Relaxed structures from a DFT study of W on Nb's site in LiNbO3 (R3c)

They can include metastable forms and reference structures, such as a clean host or a free molecule. Learned potentials proposed many of the starting structures, and made any amorphous part.

A periodic cell (Li16Nb15O48W, charge -1, net moment 2 μB), relaxed in DD-RSH-CAM:
80
Lattice="-5.1376 -8.8986 0 -10.2753 0 0 -5.1376 -2.9662 -9.2559" pbc="T T T"
Nb -17.952 -10.367 -8.575
Nb -12.856 -10.362 -8.558
Nb -15.414 -5.95 -8.56
Nb -10.273 -5.929 -8.53
O -14.469 -10.612 -7.665
O -9.272 -10.585 -7.662
O -12.235 -8.865 -7.667
O -17.345 -8.841 -7.673
O -14.406 -7.229 -7.666
O -9.284 -7.23 -7.655
O -11.899 -6.158 -7.656
O -6.772 -6.164 -7.676
O -9.65 -4.42 -7.65
O -11.816 -2.765 -7.682
O -14.844 -4.438 -7.631
O -6.689 -2.745 -7.646
Li -15.416 -8.912 -6.963
Li -10.26 -8.906 -6.937
Li -7.685 -4.454 -6.948
Li -12.846 -4.424 -6.929
W -5.128 -2.931 -6.348
Nb -12.849 -7.413 -6.22
Nb -7.7 -7.423 -6.234
Nb -10.276 -2.965 -6.219
O -13.858 -8.717 -5.351
O -8.704 -8.711 -5.36
O -8.324 -5.906 -5.355
O -11.287 -4.263 -5.36
O -16.038 -10.343 -5.349
O -10.888 -10.315 -5.305
O -16.361 -7.637 -5.338
O -11.235 -7.63 -5.348
O -13.475 -5.917 -5.341
O -13.78 -3.244 -5.333
O -8.674 -3.175 -5.333
O -6.199 -4.247 -5.222
Li -12.864 -1.503 -4.672
Li -10.262 -5.92 -4.631
Li -5.138 -5.894 -4.628
Li -7.684 -1.504 -4.645
Nb -7.607 -4.462 -3.964
Nb -10.299 -8.956 -3.95
Nb -15.413 -8.897 -3.909
Nb -12.879 -4.411 -3.936
O -9.682 -7.408 -3.051
O -11.856 -5.725 -3.052
O -11.915 -9.139 -3.02
O -6.761 -9.126 -3.03
O -14.791 -7.388 -3.026
O -6.704 -5.775 -2.99
O -9.343 -4.716 -3.048
O -4.203 -4.685 -3.018
O -12.23 -2.926 -3.027
O -7.123 -2.936 -2.984
O -9.29 -1.293 -3.023
O -4.125 -1.303 -3.028
Li -10.248 -3.005 -2.378
Li -12.82 -7.405 -2.35
Li -7.73 -7.426 -2.346
Li -5.147 -2.976 -2.342
Nb -10.251 -5.906 -1.683
Nb -5.146 -5.931 -1.592
Nb -7.696 -1.483 -1.605
Nb -2.573 -1.484 -1.601
O -11.293 -7.199 -0.756
O -13.456 -8.859 -0.723
O -8.322 -8.866 -0.716
O -6.133 -7.237 -0.709
O -8.652 -6.179 -0.72
O -13.796 -6.143 -0.715
O -10.876 -4.408 -0.733
O -5.756 -4.417 -0.71
O -8.726 -2.755 -0.699
O -3.582 -2.774 -0.717
O -11.237 -1.694 -0.707
O -6.088 -1.712 -0.702
Li -15.399 -8.897 -0.079
Li -10.283 -8.858 -0.02
Li -12.822 -4.457 -0.029
Li -7.709 -4.444 -0.025

A periodic cell (Li16Nb15O48W, charge -2, net moment 1 μB), relaxed in DD-RSH-CAM:
80
Lattice="-5.1376 -8.8986 0 -10.2753 0 0 -5.1376 -2.9662 -9.2559" pbc="T T T"
Nb -17.96 -10.413 -8.619
Nb -12.85 -10.359 -8.555
Nb -15.391 -5.979 -8.616
Nb -10.278 -5.923 -8.531
O -14.469 -10.61 -7.661
O -12.222 -8.869 -7.654
O -14.39 -7.242 -7.661
O -9.299 -7.228 -7.657
O -11.902 -6.151 -7.657
O -11.806 -2.791 -7.675
O -9.28 -10.605 -7.646
O -17.391 -8.863 -7.624
O -6.787 -6.169 -7.644
O -14.887 -4.435 -7.582
O -9.639 -4.425 -7.648
O -6.704 -2.746 -7.646
Li -15.432 -8.91 -6.985
Li -7.684 -4.468 -6.952
Li -12.873 -4.427 -6.961
Li -10.238 -8.917 -6.946
W -5.124 -2.958 -6.358
Nb -7.648 -7.41 -6.301
Nb -12.861 -7.414 -6.222
Nb -10.291 -2.959 -6.23
O -11.284 -4.265 -5.35
O -16.046 -10.345 -5.349
O -10.882 -10.324 -5.322
O -13.851 -8.725 -5.344
O -8.727 -8.653 -5.309
O -16.34 -7.642 -5.339
O -11.244 -7.625 -5.344
O -13.478 -5.919 -5.338
O -8.329 -5.887 -5.332
O -13.78 -3.238 -5.316
O -8.685 -3.172 -5.338
O -6.186 -4.216 -5.209
Li -7.734 -10.373 -4.686
Li -10.252 -5.934 -4.654
Li -5.14 -5.896 -4.638
Li -7.68 -1.515 -4.649
Nb -10.257 -8.959 -4
Nb -7.632 -4.498 -4.012
Nb -15.416 -8.891 -3.91
Nb -12.872 -4.406 -3.937
O -11.909 -9.134 -3.023
O -6.764 -9.119 -3.031
O -14.785 -7.393 -3.021
O -9.705 -7.404 -2.996
O -6.687 -5.784 -3
O -11.862 -5.726 -3.044
O -9.342 -4.692 -3.025
O -4.196 -4.687 -3.012
O -12.221 -2.927 -3.019
O -7.157 -2.947 -2.959
O -9.299 -1.291 -3.026
O -4.116 -1.313 -3.032
Li -12.817 -7.423 -2.355
Li -7.732 -7.423 -2.362
Li -10.24 -2.995 -2.358
Li -5.163 -2.981 -2.363
Nb -10.231 -5.919 -1.71
Nb -7.648 -1.486 -1.669
Nb -5.154 -5.926 -1.598
Nb -2.584 -1.485 -1.598
O -8.333 -8.868 -0.714
O -13.45 -8.837 -0.718
O -11.291 -7.166 -0.689
O -6.134 -7.241 -0.708
O -8.635 -6.167 -0.714
O -13.809 -6.14 -0.708
O -10.88 -4.396 -0.719
O -5.768 -4.416 -0.712
O -3.574 -2.786 -0.713
O -11.246 -1.687 -0.709
O -6.06 -1.714 -0.711
O -8.728 -2.691 -0.647
Li -15.378 -8.912 -0.074
Li -10.287 -8.855 -0.022
Li -12.811 -4.471 -0.025
Li -7.718 -4.419 -0.042
